Relaxed structures: Hf3ZrS4Se4

Sheets with different numbers of (100) layers were taken from layered Hf3ZrS4Se4, stacked as in the bulk. Indices refer to the conventional cell of the ordered crystal (Pm). Each sheet stands free in vacuum, and its atoms and in-plane lattice relaxed.

Hf3ZrS4Se4 (Pm), relaxed in PBE+D3(BJ) (GPAW):
{"group": "Pm", "cell": {"a": 5.949, "b": 3.67, "c": 12.687, "beta": 90.2}, "sites": [["Hf", "1a", 0.9965, 0, 0.9964], ["Hf", "1a", 0.9984, 0, 0.501], ["Hf", "1b", 0.0053, 0.5, 0.2517], ["S", "1a", 0.2407, 0, 0.8322], ["S", "1b", 0.2388, 0.5, 0.5846], ["S", "1b", 0.7552, 0.5, 0.9172], ["S", "1b", 0.7621, 0.5, 0.416], ["Se", "1a", 0.2757, 0, 0.3364], ["Se", "1a", 0.7222, 0, 0.6653], ["Se", "1a", 0.736, 0, 0.167], ["Se", "1b", 0.2691, 0.5, 0.0815], ["Zr", "1b", 0.9998, 0.5, 0.7506]]}

A sheet of Hf3ZrS4Se4 (Pm), 1 layer, relaxed in PBE+D3(BJ) (GPAW):
12
Lattice="3.6865 0 0 0 12.7273 0 0 0 16.2937" pbc="T T F"
Se 0 4.261 6.49
Se 0 10.599 6.577
S 1.843 1.03 6.718
S 1.843 7.434 6.749
Zr 1.843 3.174 8.139
Hf 0 6.354 8.146
Hf 0 0.037 8.15
Hf 1.843 9.528 8.187
S 0 2.151 9.567
S 1.843 5.287 9.564
Se 0 8.458 9.797
Se 1.843 11.687 9.779

A sheet of Hf3ZrS4Se4 (Pm), 2 layers, relaxed in PBE+D3(BJ) (GPAW):
24
Lattice="3.6799 0 0 0 12.7049 0 0 0 22.2434" pbc="T T F"
Se 0 4.236 6.507
Se 0 10.589 6.539
S 1.84 1.05 6.709
S 1.84 7.407 6.724
Hf 0 0.038 8.125
Hf 0 6.343 8.134
Hf 1.84 9.511 8.148
Zr 1.84 3.169 8.173
S 0 2.127 9.589
S 1.84 5.294 9.57
Se 1.84 11.66 9.742
Se 0 8.453 9.763
Se 0 4.283 12.44
Se 0 10.592 12.567
S 1.84 1.045 12.662
S 1.84 7.452 12.71
Hf 0 0.064 14.111
Zr 1.84 3.189 14.075
Hf 0 6.364 14.105
Hf 1.84 9.531 14.174
S 0 2.177 15.517
S 1.84 5.293 15.517
Se 1.84 11.701 15.746
Se 0 8.449 15.779
